Relaxed structures: LiO8

In LiO8, every O atom was replaced by S or Se. Each began in the structure of LiO8, and the atoms and the lattice relaxed within its symmetry.

LiO8 (C2/m), relaxed in rVV10 (our DFT code):
{"group": "C2/m", "cell": {"a": 7.879, "b": 6.016, "c": 4.153, "beta": 110.71}, "sites": [["Li", "2a", 0, 0, 0], ["O", "4i", 0.1722, 0.5, 0.3383], ["O", "4i", 0.2307, 0.5, 0.6577], ["O", "8j", 0.0309, 0.2345, 0.6618]]}

LiO8 (C2/m), relaxed in LDA (VASP):
{"group": "C2/m", "cell": {"a": 7.518, "b": 5.797, "c": 4.04, "beta": 109.76}, "sites": [["Li", "2a", 0, 0, 0], ["O", "4i", 0.1732, 0.5, 0.3346], ["O", "4i", 0.2312, 0.5, 0.6583], ["O", "8j", 0.0307, 0.2365, 0.6634]]}

LiO8 (C2/m), relaxed in BEEF-vdW (VASP):
{"group": "C2/m", "cell": {"a": 8.317, "b": 6.109, "c": 4.265, "beta": 112.74}, "sites": [["Li", "2a", 0, 0, 0], ["O", "4i", 0.1632, 0.5, 0.3464], ["O", "4i", 0.2253, 0.5, 0.663], ["O", "8j", 0.0306, 0.2358, 0.6603]]}

LiO8 (C2/m), relaxed in r2SCAN+D3(BJ) (our DFT code):
{"group": "C2/m", "cell": {"a": 7.836, "b": 5.868, "c": 4.136, "beta": 111.23}, "sites": [["Li", "2a", 0, 0, 0], ["O", "4i", 0.1696, 0.5, 0.3397], ["O", "4i", 0.2296, 0.5, 0.6556], ["O", "8j", 0.0311, 0.236, 0.66]]}

LiO8 (C2/m), relaxed in HSE06+D3(BJ) (our DFT code):
{"group": "C2/m", "cell": {"a": 7.695, "b": 6.045, "c": 4.162, "beta": 111.1}, "sites": [["Li", "2a", 0, 0, 0], ["O", "4i", 0.1572, 0.5, 0.348], ["O", "4i", 0.2164, 0.5, 0.657], ["O", "8j", 0.0301, 0.2356, 0.6571]]}

LiS8 (C2/m), relaxed in BEEF-vdW (VASP):
{"group": "C2/m", "cell": {"a": 10.473, "b": 7.872, "c": 5.379, "beta": 113.41}, "sites": [["Li", "2a", 0, 0, 0], ["S", "4i", 0.1606, 0.5, 0.3133], ["S", "4i", 0.2324, 0.5, 0.698], ["S", "8j", 0.0412, 0.2377, 0.6938]]}

LiS8 (C2/m), relaxed in r2SCAN+D3(BJ) (our DFT code):
{"group": "C2/m", "cell": {"a": 10.235, "b": 7.625, "c": 5.198, "beta": 113.69}, "sites": [["Li", "2a", 0, 0, 0], ["S", "4i", 0.1583, 0.5, 0.2982], ["S", "4i", 0.2344, 0.5, 0.6962], ["S", "8j", 0.0446, 0.2389, 0.7001]]}

LiS8 (C2/m), relaxed in HSE06+D3(BJ) (our DFT code):
{"group": "C2/m", "cell": {"a": 9.935, "b": 7.539, "c": 5.114, "beta": 113.53}, "sites": [["Li", "2a", 0, 0, 0], ["S", "4i", 0.1554, 0.5, 0.2944], ["S", "4i", 0.2326, 0.5, 0.6958], ["S", "8j", 0.0461, 0.238, 0.7018]]}

LiSe8 (C2/m), relaxed in LDA (VASP):
{"group": "C2/m", "cell": {"a": 10.966, "b": 7.972, "c": 5.342, "beta": 114.76}, "sites": [["Li", "2a", 0, 0, 0], ["Se", "4i", 0.1547, 0.5, 0.2721], ["Se", "4i", 0.2424, 0.5, 0.7241], ["Se", "8j", 0.0501, 0.2393, 0.7272]]}

LiSe8 (C2/m), relaxed in BEEF-vdW (VASP):
{"group": "C2/m", "cell": {"a": 11.389, "b": 8.454, "c": 5.675, "beta": 114.22}, "sites": [["Li", "2a", 0, 0, 0], ["Se", "4i", 0.1584, 0.5, 0.2941], ["Se", "4i", 0.239, 0.5, 0.7212], ["Se", "8j", 0.0455, 0.2377, 0.7152]]}

LiSe8 (C2/m), relaxed in r2SCAN+D3(BJ) (our DFT code):
{"group": "C2/m", "cell": {"a": 11.108, "b": 8.133, "c": 5.532, "beta": 114.23}, "sites": [["Li", "2a", 0, 0, 0], ["Se", "4i", 0.1575, 0.5, 0.2845], ["Se", "4i", 0.2406, 0.5, 0.7158], ["Se", "8j", 0.0475, 0.2381, 0.7169]]}

LiSe8 (C2/m), relaxed in HSE06+D3(BJ) (our DFT code):
{"group": "C2/m", "cell": {"a": 10.823, "b": 7.902, "c": 5.422, "beta": 114.01}, "sites": [["Li", "2a", 0, 0, 0], ["Se", "4i", 0.1575, 0.5, 0.2774], ["Se", "4i", 0.2419, 0.5, 0.7136], ["Se", "8j", 0.0494, 0.2374, 0.7193]]}
